Relaxed structures: VFeIrNi

In VFeIrNi, a fraction x of the V atoms was replaced by Nb. Every composition used one cell of 12 atoms with 3 of these sites, and the atoms and the lattice relaxed.

VFeIrNi (P-1), spin-polarized, relaxed in r2SCAN (doubtful):
{"group": "P-1", "cell": {"a": 3.65, "b": 3.654, "c": 3.723, "alpha": 89.99, "beta": 89.98, "gamma": 89.99}, "sites": [["Fe", "1f", 0.5, 0, 0.5], ["Ir", "1e", 0.5, 0.5, 0], ["Ni", "1g", 0, 0.5, 0.5], ["V", "1a", 0, 0, 0]]}

VFeIrNi (started in P-1), spin-polarized, relaxed in PBEsol (doubtful):
{"group": "Pmmm", "cell": {"a": 3.591, "b": 3.637, "c": 3.654}, "sites": [["Fe", "1f", 0.5, 0.5, 0], ["Ir", "1d", 0.5, 0, 0.5], ["Ni", "1g", 0, 0.5, 0.5], ["V", "1a", 0, 0, 0]]}

NbV2Fe3Ir3Ni3 (P-1), spin-polarized, relaxed in PBEsol (doubtful):
{"group": "P-1", "cell": {"a": 5.159, "b": 5.194, "c": 6.342, "alpha": 89.2, "beta": 89.78, "gamma": 60.35}, "sites": [["Fe", "1d", 0.5, 0, 0], ["Fe", "2i", 0.1672, 0.6602, 0.3404], ["Ir", "1c", 0, 0.5, 0], ["Ir", "2i", 0.3405, 0.8302, 0.6605], ["Nb", "1a", 0, 0, 0], ["Ni", "1e", 0.5, 0.5, 0], ["Ni", "2i", 0.1651, 0.17, 0.3374], ["V", "2i", 0.3344, 0.3327, 0.672]]}

Nb2VFe3Ir3Ni3 (P-1), spin-polarized, relaxed in PBEsol (doubtful):
{"group": "P-1", "cell": {"a": 5.202, "b": 5.246, "c": 6.403, "alpha": 89.13, "beta": 89.89, "gamma": 60.36}, "sites": [["Fe", "1c", 0, 0.5, 0], ["Fe", "2i", 0.3387, 0.8273, 0.6745], ["Ir", "1a", 0, 0, 0], ["Ir", "2i", 0.3367, 0.3368, 0.6729], ["Nb", "2i", 0.1665, 0.1651, 0.3393], ["Ni", "1d", 0.5, 0, 0], ["Ni", "2i", 0.1693, 0.6626, 0.3281], ["V", "1e", 0.5, 0.5, 0]]}

NbFeIrNi (P2/m), spin-polarized, relaxed in r2SCAN:
{"group": "P2/m", "cell": {"a": 3.747, "b": 3.778, "c": 3.784, "beta": 90.01}, "sites": [["Fe", "1g", 0.5, 0, 0.5], ["Ir", "1f", 0, 0.5, 0.5], ["Nb", "1a", 0, 0, 0], ["Ni", "1e", 0.5, 0.5, 0]]}

NbFeIrNi (started in P2/m), spin-polarized, relaxed in PBEsol:
{"group": "P-1", "cell": {"a": 3.689, "b": 3.723, "c": 3.78, "alpha": 90.0, "beta": 90.01, "gamma": 90.01}, "sites": [["Fe", "1e", 0.5, 0.5, 0], ["Ir", "1g", 0, 0.5, 0.5], ["Nb", "1a", 0, 0, 0], ["Ni", "1f", 0.5, 0, 0.5]]}

NbFeIrNi (started in P2/m), spin-polarized, relaxed in HSE06:
{"group": "Pmmm", "cell": {"a": 3.767, "b": 3.792, "c": 3.801}, "sites": [["Fe", "1g", 0, 0.5, 0.5], ["Ir", "1f", 0.5, 0.5, 0], ["Nb", "1a", 0, 0, 0], ["Ni", "1d", 0.5, 0, 0.5]]}
